Monoclinic Y4SiPSe2 from first principles

The starting structure is a calculated one from the Alexandria database (agm004814653).

r2SCAN: meta-GGA DFT (our DFT code), gave the structure
PBEsol: plane-wave DFT (our DFT code), relaxed for itself
PET-OMat-S: machine-learned potential, relaxed for itself
TM: meta-GGA DFT (VASP), relaxed for itself

Computing times, on virtual CPUs of a shared AMD EPYC server
Method | k-points | One run
r2SCAN (our DFT code) | 6×10×6 | 1.7 min on 1 CPU
r2SCAN (VASP) | 6×10×6 | not given
PBEsol (our DFT code) | 6×10×6 | 56 s on 1 CPU
revTPSS (VASP) | 6×10×6 | not given
TM (VASP) | 6×10×6 | not given
HSE06 (our DFT code) | 5×8×5 | 47 s on 6 CPUs
PET-OMat-S | n/a | under 1 s on 1 CPU
One run is the wall time to compute the 8-atom cell from scratch, at fixed geometry with those k-points, plus any analysis of its bands, orbitals and charges, which differs between methods.

The formation energy's elemental references include orthorhombic P. TM is Tao and Mo's meta-GGA, which comes from an expansion of the density matrix. The density of states is a broadened average over interpolated bands, and can be 20% or more from the value at the Fermi level itself.

The crystal is monoclinic (P2/m). Its primitive cell in extended XYZ format, in Å:
8
Lattice="7.0588 0 -0.002 0 4.0731 0 -2.3484 0 6.723" pbc="T T T"
Si 0 0 0
P 3.529 2.037 -0.001
Se -1.174 2.037 3.361
Se 2.355 0 3.361
Y 0.001 0 5.169
Y 4.709 0 1.552
Y 1.178 2.037 1.571
Y 3.533 2.037 5.15

At 0 K, PBEsol finds no imaginary vibration at the zone centre.

Property | Method and value
Formation energy (eV/atom) | r2SCAN gives −1.818, PBEsol gives −1.633, PET-OMat-S gives −1.593, TM gives −1.667
Volume per atom (Å³) | r2SCAN gives 24.16, PBEsol gives 23.18, PET-OMat-S gives 24.12, TM gives 23.60
Bulk modulus (GPa) | r2SCAN gives 79, PBEsol gives 81, PET-OMat-S gives 72
Density of states within 0.4 eV of E_F (states/eV per atom) | r2SCAN gives 0.24, PBEsol gives 0.25, TM gives 0.25
Shear modulus (GPa) | r2SCAN gives 54, PBEsol gives 53, PET-OMat-S gives 46
Debye temperature from elasticity (K) | r2SCAN gives 377, PBEsol gives 371, PET-OMat-S gives 350

It has no band gap in r2SCAN, and the states at the Fermi level are mainly Y d. It has none in HSE06 either.